Relaxed structures: ZrTaSeTe3

One point defect at a time was put into ZrTaSeTe3: Ta-on-Zr antisite; Te vacancy (site 1 of 3). The perfect cell has 24 atoms. Its lattice was held, and the atoms relaxed.

ZrTaSeTe3 (P3m1), relaxed in r2SCAN+rVV10 (our DFT code):
{"group": "P3m1", "cell": {"a": 3.79, "c": 13.345}, "sites": [["Se", "1b", "1/3", "2/3", 0.3709], ["Ta", "1c", "2/3", "1/3", 0.005], ["Te", "1a", 0, 0, 0.137], ["Te", "1a", 0, 0, 0.6278], ["Te", "1b", "1/3", "2/3", 0.8735], ["Zr", "1c", "2/3", "1/3", 0.4858]]}

ZrTaSeTe3 (P3m1), relaxed in LDA (SIESTA):
{"group": "P3m1", "cell": {"a": 3.687, "c": 12.815}, "sites": [["Se", "1b", "1/3", "2/3", 0.3638], ["Ta", "1c", "2/3", "1/3", 0.004], ["Te", "1a", 0, 0, 0.1443], ["Te", "1a", 0, 0, 0.6361], ["Te", "1b", "1/3", "2/3", 0.8652], ["Zr", "1c", "2/3", "1/3", 0.4865]]}

A neutral Ta-on-Zr antisite in ZrTaSeTe3 (P3m1), 24-atom cell, relaxed in r2SCAN+D3(BJ) (our DFT code):
{"group": "P3m1", "cell": {"a": 7.571, "c": 13.309}, "sites": [["Se", "1b", "1/3", "2/3", 0.6311], ["Se", "3d", 0.3199, 0.1599, 0.6273], ["Ta", "1a", 0, 0, 0.5097], ["Ta", "1a", 0, 0, 0.9948], ["Ta", "3d", 0.5004, 0.0008, 0.9946], ["Te", "1b", "1/3", "2/3", 0.1263], ["Te", "1c", "2/3", "1/3", 0.3733], ["Te", "1c", "2/3", "1/3", 0.8617], ["Te", "3d", 0.1642, 0.3284, 0.3743], ["Te", "3d", 0.1665, 0.333, 0.8626], ["Te", "3d", 0.3333, 0.1666, 0.1267], ["Zr", "3d", 0.5001, 0.0002, 0.5156]]}

A neutral Ta-on-Zr antisite in ZrTaSeTe3 (P3m1), 24-atom cell, relaxed in rVV10 (our DFT code):
{"group": "P3m1", "cell": {"a": 7.664, "c": 13.369}, "sites": [["Se", "1c", "2/3", "1/3", 0.6324], ["Se", "3d", 0.1728, 0.3457, 0.6292], ["Ta", "1b", "1/3", "2/3", 0.5101], ["Ta", "1b", "1/3", "2/3", 0.9948], ["Ta", "3d", 0.3334, 0.1667, 0.9946], ["Te", "1a", 0, 0, 0.3714], ["Te", "1a", 0, 0, 0.86], ["Te", "1c", "2/3", "1/3", 0.1286], ["Te", "3d", 0.0004, 0.5002, 0.8604], ["Te", "3d", 0.0045, 0.5023, 0.3725], ["Te", "3d", 0.1667, 0.3333, 0.1285], ["Zr", "3d", 0.3331, 0.1665, 0.5157]]}

A neutral Ta-on-Zr antisite in ZrTaSeTe3 (P3m1), 24-atom cell, relaxed in r2SCAN+rVV10 (our DFT code):
{"group": "P3m1", "cell": {"a": 7.579, "c": 13.345}, "sites": [["Se", "1b", "1/3", "2/3", 0.6308], ["Se", "3d", 0.3198, 0.1599, 0.627], ["Ta", "1a", 0, 0, 0.5096], ["Ta", "1a", 0, 0, 0.9949], ["Ta", "3d", 0, 0.5, 0.9946], ["Te", "1b", "1/3", "2/3", 0.1264], ["Te", "1c", "2/3", "1/3", 0.3734], ["Te", "1c", "2/3", "1/3", 0.8624], ["Te", "3d", 0.1642, 0.3283, 0.3745], ["Te", "3d", 0.1665, 0.333, 0.8628], ["Te", "3d", 0.3333, 0.1667, 0.1263], ["Zr", "3d", 0.5001, 0.0002, 0.5155]]}

A neutral Ta-on-Zr antisite in ZrTaSeTe3 (P3m1), 24-atom cell, relaxed in LDA (SIESTA):
{"group": "P3m1", "cell": {"a": 7.373, "c": 12.815}, "sites": [["Se", "1c", "2/3", "1/3", 0.6373], ["Se", "3d", 0.1729, 0.3457, 0.6339], ["Ta", "1b", "1/3", "2/3", 0.5098], ["Ta", "1b", "1/3", "2/3", 0.9956], ["Ta", "3d", 0.3328, 0.1664, 0.9957], ["Te", "1a", 0, 0, 0.365], ["Te", "1a", 0, 0, 0.8551], ["Te", "1c", "2/3", "1/3", 0.1346], ["Te", "3d", 0.0003, 0.5002, 0.8557], ["Te", "3d", 0.004, 0.502, 0.3664], ["Te", "3d", 0.1668, 0.3337, 0.1347], ["Zr", "3d", 0.3333, 0.1666, 0.5145]]}

A neutral Te vacancy (site 1 of 3) in ZrTaSeTe3 (P3m1), 24-atom cell, relaxed in r2SCAN+D3(BJ) (our DFT code):
{"group": "P3m1", "cell": {"a": 7.571, "c": 13.309}, "sites": [["Se", "1c", "2/3", "1/3", 0.6287], ["Se", "3d", 0.1652, 0.3304, 0.6294], ["Ta", "1b", "1/3", "2/3", 0.9974], ["Ta", "3d", 0.4161, 0.208, 0.0021], ["Te", "1a", 0, 0, 0.3708], ["Te", "1c", "2/3", "1/3", 0.1641], ["Te", "3d", 0.003, 0.5015, 0.8565], ["Te", "3d", 0.0048, 0.5024, 0.373], ["Te", "3d", 0.1606, 0.3213, 0.1122], ["Zr", "1b", "1/3", "2/3", 0.5184], ["Zr", "3d", 0.3336, 0.1668, 0.5135]]}

A neutral Te vacancy (site 1 of 3) in ZrTaSeTe3 (P3m1), 24-atom cell, relaxed in rVV10 (our DFT code):
{"group": "P3m1", "cell": {"a": 7.664, "c": 13.369}, "sites": [["Se", "1c", "2/3", "1/3", 0.6305], ["Se", "3d", 0.165, 0.33, 0.6314], ["Ta", "1b", "1/3", "2/3", 0.9971], ["Ta", "3d", 0.4162, 0.2081, 0.0014], ["Te", "1a", 0, 0, 0.3694], ["Te", "1c", "2/3", "1/3", 0.1661], ["Te", "3d", 0.0032, 0.5016, 0.8539], ["Te", "3d", 0.0055, 0.5028, 0.372], ["Te", "3d", 0.1604, 0.3208, 0.1131], ["Zr", "1b", "1/3", "2/3", 0.5195], ["Zr", "3d", 0.3336, 0.1668, 0.5139]]}

A neutral Te vacancy (site 1 of 3) in ZrTaSeTe3 (P3m1), 24-atom cell, relaxed in r2SCAN+rVV10 (our DFT code):
{"group": "P3m1", "cell": {"a": 7.579, "c": 13.345}, "sites": [["Se", "1c", "2/3", "1/3", 0.6286], ["Se", "3d", 0.1653, 0.3306, 0.6291], ["Ta", "1b", "1/3", "2/3", 0.9974], ["Ta", "3d", 0.4161, 0.208, 0.0021], ["Te", "1a", 0, 0, 0.3711], ["Te", "1c", "2/3", "1/3", 0.1638], ["Te", "3d", 0.003, 0.5015, 0.8569], ["Te", "3d", 0.0046, 0.5023, 0.3732], ["Te", "3d", 0.1607, 0.3213, 0.1119], ["Zr", "1b", "1/3", "2/3", 0.5183], ["Zr", "3d", 0.3336, 0.1668, 0.5135]]}

A neutral Te vacancy (site 1 of 3) in ZrTaSeTe3 (P3m1), 24-atom cell, relaxed in LDA (SIESTA):
{"group": "P3m1", "cell": {"a": 7.373, "c": 12.815}, "sites": [["Se", "1c", "2/3", "1/3", 0.6361], ["Se", "3d", 0.1647, 0.3293, 0.6367], ["Ta", "1b", "1/3", "2/3", 0.9932], ["Ta", "3d", 0.4118, 0.2059, 0.0018], ["Te", "1a", 0, 0, 0.3626], ["Te", "1c", "2/3", "1/3", 0.1696], ["Te", "3d", 0.0015, 0.5007, 0.8481], ["Te", "3d", 0.0071, 0.5035, 0.3662], ["Te", "3d", 0.162, 0.3239, 0.1201], ["Zr", "1b", "1/3", "2/3", 0.5199], ["Zr", "3d", 0.3335, 0.1667, 0.513]]}
